Crystal record: Ta3W2Ni (Cmmm)

Ta3W2Ni was derived from V5Ni (Cmmm) by replacing 60% of the V by Ta in an ordered pattern, then replacing V by W.

How was it computed?
VASP relaxed the cell in r2SCAN, with PBE PAW potentials (Ni, Ta_pv, W_sv), a 500 eV cutoff, Gaussian smearing of 0.1 eV. A copy was also relaxed with the machine-learned potential MACE-MPA-0.

Computing times, on virtual CPUs of a shared Intel Xeon server
Method | k-points | One run
r2SCAN (VASP) | 8×8×11 | not given
r2SCAN (GPAW) | 8×8×11 | 5.2 min on 8 CPUs
SCAN+rVV10 (VASP) | 8×8×11 | not given
MACE-MPA-0 | n/a | under 1 s on 1 CPU
One run is the wall time to compute the 6-atom cell from scratch, at fixed geometry with those k-points, plus any analysis of its bands, orbitals and charges, which differs between methods.

The properties listed below are for a state with no moment on Ni. The density of states is a broadened average over interpolated bands, and can be 20% or more from the value at the Fermi level itself.

Where are the atoms?
The crystal is orthorhombic (Cmmm). Its primitive cell in extended XYZ format, in Å:
6
Lattice="2.2394 -6.6705 0 2.2394 6.6705 0 0 0 3.2395" pbc="T T T"
Ta 0 0 0
Ta 2.239 -2.209 0
Ta 2.239 2.209 0
W 2.239 -4.493 1.62
W 2.239 4.493 1.62
Ni 2.239 0 1.62

What is known of its stability?
At 0 K, MACE-MPA-0 finds it unstable, with imaginary vibration in a supercell of 24 atoms (down to 102i cm⁻¹).

What does the calculation predict?
Method | Formation energy (eV/atom) | Volume per atom (Å³) | Bulk modulus (GPa) | Density of states at E_F (states/eV per atom)
r2SCAN | −0.058 | 16.13 | n/a | 0.85
MACE-MPA-0 | −0.086 | 16.33 | 242 | n/a

It has no band gap in r2SCAN, and the states at the Fermi level are mainly Ta d and Ni d.